Orthorhombic NbRu2CoAl2 from first principles

The starting structure is that of RuAl (Pm-3m), with 1/3 of the Ru replaced by Co and 1/3 of the Al replaced by Nb in one ordered arrangement.

The geometry is from r2SCAN (our DFT code, 500 eV cutoff) under symmetry constraints. Values from the hybrid HSE06 (our DFT code), PBEsol (our DFT code) and the machine-learned potential SevenNet-0 follow a separate relaxation.

Computing times, on virtual CPUs of a shared AMD EPYC server
Method | k-points | One run
r2SCAN (our DFT code) | 7×10×2 | 2.1 min on 1 CPU
r2SCAN (VASP) | 7×10×2 | not given
PBEsol (our DFT code) | 7×10×2 | 92 s on 1 CPU
r2SCAN+rVV10 (our DFT code) | 7×10×2 | 2 min on 4 CPUs
MS-B86bl (VASP) | 7×10×2 | not given
HSE06 (our DFT code) | 7×10×2 | 3.5 min on 8 CPUs
SevenNet-0 | n/a | under 1 s on 1 CPU
One run is the wall time to compute the 12-atom cell from scratch, at fixed geometry with those k-points, plus any analysis of its bands, orbitals and charges, which differs between methods.

r2SCAN tends to overstate a metal's moments. HSE06 tends to make a metal's bands too wide and its moments too large, so a GGA is often nearer to measurement. The density of states is a broadened average over interpolated bands, and can be 20% or more from the value at the Fermi level itself. The spins were started parallel, and another order may lie lower.

data_NbRu2CoAl2
_symmetry_space_group_name_H-M 'Pmma'
_symmetry_Int_Tables_number 51
_cell_length_a 4.237
_cell_length_b 3.068
_cell_length_c 12.62
_cell_angle_alpha 90
_cell_angle_beta 90
_cell_angle_gamma 90
loop_
_atom_site_label
_atom_site_fract_x
_atom_site_fract_y
_atom_site_fract_z
Al1 0.75 0 0.2321
Al2 0.25 0 0.0729
Co1 0.75 0.5 0.0771
Nb1 0.25 0 0.4029
Ru1 0.25 0.5 0.5865
Ru2 0.25 0.5 0.2368

Formation energy (eV/atom): r2SCAN gives −0.551, HSE06 gives −0.649, PBEsol gives −0.520, SevenNet-0 gives −0.556
Spin moment per atom (μB): r2SCAN gives 0.04, HSE06 gives 0.07, PBEsol gives 0.01
Volume per atom (Å³): r2SCAN gives 13.67, HSE06 gives 13.64, PBEsol gives 13.50, SevenNet-0 gives 13.94
Bulk modulus (GPa): SevenNet-0 gives 219
Density of states within 0.4 eV of E_F (states/eV per atom): r2SCAN gives 0.30, HSE06 gives 0.23, PBEsol gives 0.38

It has no band gap in r2SCAN, and the states at the Fermi level are mainly Ru d, Nb d and Co d. It has none in HSE06 either.

At 0 K, SevenNet-0 finds no imaginary vibration in a supercell of 48 atoms.